Cubic ScCo2In from first principles

This crystal was built from HfCo2Al (Fm-3m) by replacing Al by In, then replacing Hf by Sc.

Structure relaxed by r2SCAN in our DFT code. Also run on that structure: PBEsol+SOC (VASP). Relaxed separately: the hybrid HSE06 (our DFT code) and PBEsol (our DFT code).

Computing times, on virtual CPUs of a shared AMD EPYC server
Method | k-points | One run
r2SCAN (our DFT code) | 12×12×12 | 23 s on 1 CPU
r2SCAN (VASP) | 12×12×12 | not given
PBEsol (our DFT code) | 12×12×12 | 16 s on 1 CPU
PBEsol+SOC (VASP) | 12×12×12 | not given
MS2 (VASP) | 12×12×12 | not given
OFR2 (VASP) | 12×12×12 | not given
HSE06 (our DFT code) | 10×10×10 | 28 s on 6 CPUs
RPA@PBEsol (VASP) | n/a | not given
PBEsol+DMFT (w2dynamics) | 18×18×18 | not given
One run is the wall time to compute the 4-atom cell from scratch, at fixed geometry with those k-points, plus any analysis of its bands, orbitals and charges, which differs between methods. The RPA's time for a cell covers about twenty starts of its program, on the primitive cell and several k-meshes, which count as one run. DMFT's k-points and times are for primitive cells, which can have fewer atoms, and one run covers its bands and all the iterations of its loop.

The properties listed below are for a state with no moment on Co. HSE06 tends to make a metal's bands too wide and its moments too large, so a GGA is often nearer to measurement. The density of states is a broadened average over interpolated bands, and can be 20% or more from the value at the Fermi level itself.

data_ScCo2In
_symmetry_space_group_name_H-M 'Fm-3m'
_symmetry_Int_Tables_number 225
_cell_length_a 6.152
_cell_length_b 6.152
_cell_length_c 6.152
_cell_angle_alpha 90
_cell_angle_beta 90
_cell_angle_gamma 90
loop_
_atom_site_label
_atom_site_fract_x
_atom_site_fract_y
_atom_site_fract_z
In1 0 0 0.5
Co1 0.25 0.25 0.25
Sc1 0 0 0

Formation energy (eV/atom): r2SCAN gives −0.173, HSE06 gives −0.086, PBEsol gives −0.273
Volume per atom (Å³): r2SCAN gives 14.56, HSE06 gives 14.50, PBEsol gives 14.28
Bulk modulus (GPa): HSE06 gives 149, PBEsol gives 150
Density of states at E_F (states/eV per atom): r2SCAN gives 0.33, HSE06 gives 0.14, PBEsol gives 0.42, PBEsol+SOC gives 0.45
Shear modulus (GPa): HSE06 gives 105, PBEsol gives 83
Debye temperature from elasticity (K): HSE06 gives 492, PBEsol gives 437
Highest phonon at Γ (cm⁻¹): r2SCAN gives 266, HSE06 gives 272, PBEsol gives 260

It has no band gap in r2SCAN, and the states at the Fermi level are mainly Co d. It has none in HSE06 either. The machine-learned potential SevenNet-l3i5 disagrees on the shear modulus, giving 23 GPa. Dynamical mean-field theory (PBEsol+DMFT in w2dynamics; U = 7.3 eV and J = 0.88 eV on Co d) describes the paramagnet at 600 K. Such results depend on U and J. The paramagnet is a Fermi liquid. It has a mass enhancement of 1.5 and no large unscreened d moment.

At 0 K, r2SCAN finds no imaginary vibration at the zone centre. The RPA's numerical error is about 5 meV per atom in a crystal with a clear gap and 15 in one without (40 in a magnetic metal), or at times three times that, so it doesn't resolve smaller differences. Its formation energies count from magnetic elements whose own energies can be 0.1 to 0.2 eV per atom off. In RPA@PBEsol (VASP), at the r2SCAN geometry and so with some strain energy, this crystal's formation energy from the elements is −0.227 eV/atom.